Relaxed structures: WMoSi4

Films of WMoSi4 with (100) faces were cut to different thicknesses. Each has the bulk's composition, and bare surfaces. Indices refer to the conventional cell of the ordered crystal (C2/m). On the tetragonal axes of the simpler crystal in which Mo and W aren't told apart, (100) is of the type {103}. The in-plane lattice was held at the bulk's, and all atoms relaxed.

WMoSi4 (C2/m), relaxed in PBEsol (VASP):
{"group": "C2/m", "cell": {"a": 8.449, "b": 3.199, "c": 12.377, "beta": 106.95}, "sites": [["Mo", "4i", 0.1247, 0, 0.1247], ["Si", "4i", 0.1237, 0, 0.4583], ["Si", "4i", 0.124, 0.5, 0.9591], ["Si", "4i", 0.1252, 0.5, 0.2906], ["Si", "4i", 0.127, 0, 0.792], ["W", "4i", 0.1253, 0.5, 0.6253]]}

The (100) surface of WMoSi4 (C2/m), 4.0 Å film, relaxed in PBEsol (VASP):
12
Lattice="12.3773 0 0 0 3.199 0 0 0 15.0539" pbc="T T F"
Si 6.648 1.6 6.38
Si 0.429 0 6.494
Si 4.455 0 6.492
Si 10.66 1.6 6.619
Mo 2.456 1.6 6.65
W 8.641 0 6.754
W 6.201 0 8.3
Mo 0.009 1.6 8.404
Si 4.182 1.6 8.435
Si 2.036 0 8.56
Si 10.387 0 8.562
Si 8.194 1.6 8.674

The (100) surface of WMoSi4 (C2/m), 8.1 Å film, relaxed in PBEsol (VASP):
24
Lattice="12.3773 0 0 0 3.199 0 0 0 19.0983" pbc="T T F"
Si 0.447 0 6.485
Si 6.627 1.6 6.455
Si 10.646 1.6 6.548
Si 4.438 0 6.554
W 8.665 0 6.643
Mo 2.473 1.6 6.622
Si 2.06 0 8.527
W 6.181 0 8.483
Si 10.316 0 8.547
Si 4.106 1.6 8.538
Si 8.263 1.6 8.542
Mo 12.354 1.6 8.508
Mo 3.72 0 10.59
Si 7.812 0 10.556
Si 11.969 0 10.561
Si 1.637 1.6 10.571
Si 5.759 1.6 10.551
W 9.893 1.6 10.616
Mo 1.224 0 12.476
Si 5.428 0 12.55
W 7.41 1.6 12.455
Si 11.636 1.6 12.545
Si 9.448 0 12.643
Si 3.25 1.6 12.613

The (100) surface of WMoSi4 (C2/m), 12.1 Å film, relaxed in PBEsol (VASP):
36
Lattice="12.3773 0 0 0 3.199 0 0 0 23.1427" pbc="T T F"
Si 0.444 0 6.475
Si 6.616 1.6 6.469
Si 10.629 1.6 6.549
Si 4.428 0 6.562
W 8.657 0 6.63
Mo 2.467 1.6 6.615
Si 2.039 0 8.517
W 6.156 0 8.511
Si 10.294 0 8.532
Si 4.084 1.6 8.536
Si 8.238 1.6 8.534
Mo 12.337 1.6 8.518
Si 11.951 0 10.539
Mo 3.693 0 10.576
Si 7.809 0 10.564
Si 1.636 1.6 10.559
Si 5.738 1.6 10.551
W 9.882 1.6 10.583
Mo 1.237 0 12.566
Si 5.356 0 12.604
Si 9.498 0 12.579
Si 3.293 1.6 12.584
W 7.425 1.6 12.56
Si 11.569 1.6 12.592
Si 2.891 0 14.626
Si 7.013 0 14.61
W 11.151 0 14.632
Si 0.845 1.6 14.607
Mo 4.97 1.6 14.624
Si 9.069 1.6 14.609
W 8.65 0 16.512
Mo 2.463 1.6 16.528
Si 0.501 0 16.581
Si 6.678 1.6 16.593
Si 4.486 0 16.668
Si 10.691 1.6 16.674
